Tetragonal FeAu8 from first principles

FeAu8 was derived from CrAu8 (I4/mmm) by replacing Cr by Fe.

How was it computed?
We optimised the atoms and lattice with plane-wave PBEsol in VASP, keeping the symmetry. For comparison we relaxed it with the machine-learned potential MACE-MPA-0.

Computing times, on virtual CPUs of a shared AMD EPYC server
Method | k-points | One run
PBEsol (VASP) | 8×8×8 | not given
r2SCAN (VASP) | 8×8×8 | not given
rMS-RPBEl (VASP) | 8×8×8 | not given
MACE-MPA-0 | n/a | under 1 s on 1 CPU
PBEsol+DMFT (w2dynamics) | 10×10×10 | 12 min on 8 CPUs
One run is the wall time to compute the 9-atom cell from scratch, at fixed geometry with those k-points, plus any analysis of its bands, orbitals and charges, which differs between methods. DMFT's k-points and times are for primitive cells, which can have fewer atoms, and one run covers its bands and all the iterations of its loop.

Bulk FeAu8 was computed with parallel spins. At its relaxed geometry under PBEsol, one antiparallel start ends within 15 meV per magnetic atom, so the true order is left open.

Where are the atoms?
The crystal is tetragonal (I4/mmm). Its primitive cell in JSON:
{"lattice_angstrom": [[-4.3442, 4.3442, 1.9727], [4.3442, -4.3442, 1.9727], [4.3442, 4.3442, -1.9727]], "species": ["Fe", "Au", "Au", "Au", "Au", "Au", "Au", "Au", "Au"], "fractional": [[0.0, 0.0, 0.0], [0.3386, 0.3386, 0.6772], [0.6614, 0.6614, 0.3228], [0.3386, 0.6614, 0.0], [0.6614, 0.3386, 0.0], [0.0, 0.3296, 0.3296], [0.0, 0.6704, 0.6704], [0.3296, 0.0, 0.3296], [0.6704, 0.0, 0.6704]]}

What is known of its stability?
At 0 K, MACE-MPA-0 finds no imaginary vibration in a supercell of 72 atoms. In PBEsol it is unstable against its elements.

What does the calculation predict?
Formation energy (eV/atom): PBEsol gives 0.072, MACE-MPA-0 gives 0.061
Spin moment per atom (μB): PBEsol gives 0.34
Volume per atom (Å³): PBEsol gives 16.55, MACE-MPA-0 gives 17.54
Bulk modulus (GPa): MACE-MPA-0 gives 132

It has no band gap in PBEsol, and the states at the Fermi level are mainly Fe d and Au d. Dynamical mean-field theory (PBEsol+DMFT in w2dynamics; U = 6.6 eV and J = 0.82 eV on Fe d) describes the paramagnet at 600 K. Such results depend on U and J. The paramagnet is a bad metal, in which d electrons of Fe scatter too strongly to form quasiparticles, so it has no mass enhancement. It has unscreened d moments of up to 2.8 μB.

What has been measured?
A sample of this composition has been made, with a cell that fits Fm-3m (Amendola et al., 2013).